Relaxed structures: NbWMo2Se8

One point defect at a time was put into NbWMo2Se8: Se vacancy (site 3 of 4); W-on-Se antisite (site 4 of 4); W-on-Mo antisite. The perfect cell has 36 atoms. Its lattice was held, and the atoms relaxed.

NbWMo2Se8 (P-6m2), relaxed in r2SCAN+rVV10 (VASP):
{"group": "P-6m2", "cell": {"a": 3.346, "c": 26.087}, "sites": [["Mo", "2h", "1/3", "2/3", 0.2505], ["Nb", "1e", "2/3", "1/3", 0], ["Se", "2h", "1/3", "2/3", 0.0654], ["Se", "2h", "1/3", "2/3", 0.4367], ["Se", "2i", "2/3", "1/3", 0.1874], ["Se", "2i", "2/3", "1/3", 0.3136], ["W", "1f", "2/3", "1/3", 0.5]]}

A neutral Se vacancy (site 3 of 4) in NbWMo2Se8 (P-6m2), 36-atom cell, relaxed in r2SCAN+rVV10 (VASP):
{"group": "P31m", "cell": {"a": 5.796, "c": 26.087}, "sites": [["Mo", "3c", 0, 0.3333, 0.2503], ["Mo", "3c", 0, 0.338, 0.7494], ["Nb", "1a", 0, 0, 0.9999], ["Nb", "2b", "1/3", "2/3", 0.9996], ["Se", "1a", 0, 0, 0.1871], ["Se", "1a", 0, 0, 0.3134], ["Se", "1a", 0, 0, 0.8093], ["Se", "2b", "1/3", "2/3", 0.1871], ["Se", "2b", "1/3", "2/3", 0.3134], ["Se", "2b", "1/3", "2/3", 0.686], ["Se", "2b", "1/3", "2/3", 0.8131], ["Se", "3c", 0, 0.3329, 0.9344], ["Se", "3c", 0, 0.3331, 0.5643], ["Se", "3c", 0, 0.3334, 0.4375], ["Se", "3c", 0, 0.3335, 0.0651], ["W", "1a", 0, 0, 0.5009], ["W", "2b", "1/3", "2/3", 0.5009]]}

A neutral Se vacancy (site 3 of 4) in NbWMo2Se8 (P-6m2), 36-atom cell, relaxed in rev-vdW-DF2 (VASP):
{"group": "P31m", "cell": {"a": 5.785, "c": 25.922}, "sites": [["Mo", "3c", 0, 0.3333, 0.25], ["Mo", "3c", 0, 0.3377, 0.7499], ["Nb", "1a", 0, 0, 0], ["Nb", "2b", "1/3", "2/3", 0.9997], ["Se", "1a", 0, 0, 0.1858], ["Se", "1a", 0, 0, 0.3142], ["Se", "1a", 0, 0, 0.8111], ["Se", "2b", "1/3", "2/3", 0.1858], ["Se", "2b", "1/3", "2/3", 0.3142], ["Se", "2b", "1/3", "2/3", 0.6854], ["Se", "2b", "1/3", "2/3", 0.8146], ["Se", "3c", 0, 0.3328, 0.9334], ["Se", "3c", 0, 0.333, 0.5651], ["Se", "3c", 0, 0.3334, 0.436], ["Se", "3c", 0, 0.3336, 0.0662], ["W", "1a", 0, 0, 0.5005], ["W", "2b", "1/3", "2/3", 0.5006]]}

A neutral W-on-Se antisite (site 4 of 4) in NbWMo2Se8 (P-6m2), 36-atom cell, relaxed in r2SCAN+rVV10 (VASP):
{"group": "P31m", "cell": {"a": 5.796, "c": 26.087}, "sites": [["Mo", "1a", 0, 0, 0.2504], ["Mo", "1a", 0, 0, 0.7473], ["Mo", "2b", "1/3", "2/3", 0.2503], ["Mo", "2b", "1/3", "2/3", 0.7461], ["Nb", "3c", 0, 0.6668, 0.9971], ["Se", "1a", 0, 0, 0.0623], ["Se", "1a", 0, 0, 0.438], ["Se", "1a", 0, 0, 0.9316], ["Se", "2b", "1/3", "2/3", 0.0623], ["Se", "2b", "1/3", "2/3", 0.4429], ["Se", "2b", "1/3", "2/3", 0.5688], ["Se", "2b", "1/3", "2/3", 0.9317], ["Se", "3c", 0, 0.665, 0.81], ["Se", "3c", 0, 0.6662, 0.3135], ["Se", "3c", 0, 0.6669, 0.1871], ["Se", "3c", 0, 0.6709, 0.6834], ["W", "1a", 0, 0, 0.5732], ["W", "3c", 0, 0.6874, 0.5067]]}

A neutral W-on-Se antisite (site 4 of 4) in NbWMo2Se8 (P-6m2), 36-atom cell, relaxed in rev-vdW-DF2 (VASP):
{"group": "P31m", "cell": {"a": 5.785, "c": 25.922}, "sites": [["Mo", "1a", 0, 0, 0.2504], ["Mo", "1a", 0, 0, 0.7473], ["Mo", "2b", "1/3", "2/3", 0.2503], ["Mo", "2b", "1/3", "2/3", 0.7461], ["Nb", "3c", 0, 0.6667, 0.9973], ["Se", "1a", 0, 0, 0.0637], ["Se", "1a", 0, 0, 0.4366], ["Se", "1a", 0, 0, 0.9307], ["Se", "2b", "1/3", "2/3", 0.0637], ["Se", "2b", "1/3", "2/3", 0.4415], ["Se", "2b", "1/3", "2/3", 0.5697], ["Se", "2b", "1/3", "2/3", 0.9308], ["Se", "3c", 0, 0.6651, 0.8111], ["Se", "3c", 0, 0.6661, 0.3145], ["Se", "3c", 0, 0.6669, 0.186], ["Se", "3c", 0, 0.6708, 0.6822], ["W", "1a", 0, 0, 0.5746], ["W", "3c", 0, 0.6876, 0.5064]]}

A neutral W-on-Mo antisite in NbWMo2Se8 (P-6m2), 36-atom cell, relaxed in r2SCAN+rVV10 (VASP):
{"group": "P31m", "cell": {"a": 5.796, "c": 26.087}, "sites": [["Mo", "1a", 0, 0, 0.2503], ["Mo", "2b", "1/3", "2/3", 0.2503], ["Mo", "2b", "1/3", "2/3", 0.7494], ["Nb", "3c", 0, 0.6666, 0.0002], ["Se", "1a", 0, 0, 0.0655], ["Se", "1a", 0, 0, 0.4367], ["Se", "1a", 0, 0, 0.5634], ["Se", "1a", 0, 0, 0.9348], ["Se", "2b", "1/3", "2/3", 0.0655], ["Se", "2b", "1/3", "2/3", 0.4367], ["Se", "2b", "1/3", "2/3", 0.5634], ["Se", "2b", "1/3", "2/3", 0.9348], ["Se", "3c", 0, 0.6667, 0.3134], ["Se", "3c", 0, 0.6667, 0.1872], ["Se", "3c", 0, 0.6672, 0.8126], ["Se", "3c", 0, 0.6673, 0.6863], ["W", "1a", 0, 0, 0.7494], ["W", "3c", 0, 0.6667, 0.5001]]}

A neutral W-on-Mo antisite in NbWMo2Se8 (P-6m2), 36-atom cell, relaxed in rev-vdW-DF2 (VASP):
{"group": "P31m", "cell": {"a": 5.785, "c": 25.922}, "sites": [["Mo", "1a", 0, 0, 0.25], ["Mo", "2b", "1/3", "2/3", 0.25], ["Mo", "2b", "1/3", "2/3", 0.75], ["Nb", "3c", 0, 0.6667, 0.0001], ["Se", "1a", 0, 0, 0.0666], ["Se", "1a", 0, 0, 0.4353], ["Se", "1a", 0, 0, 0.5644], ["Se", "1a", 0, 0, 0.9337], ["Se", "2b", "1/3", "2/3", 0.0666], ["Se", "2b", "1/3", "2/3", 0.4353], ["Se", "2b", "1/3", "2/3", 0.5644], ["Se", "2b", "1/3", "2/3", 0.9337], ["Se", "3c", 0, 0.6667, 0.3142], ["Se", "3c", 0, 0.6667, 0.1858], ["Se", "3c", 0, 0.6668, 0.8143], ["Se", "3c", 0, 0.6668, 0.6857], ["W", "1a", 0, 0, 0.75], ["W", "3c", 0, 0.6667, 0.4999]]}
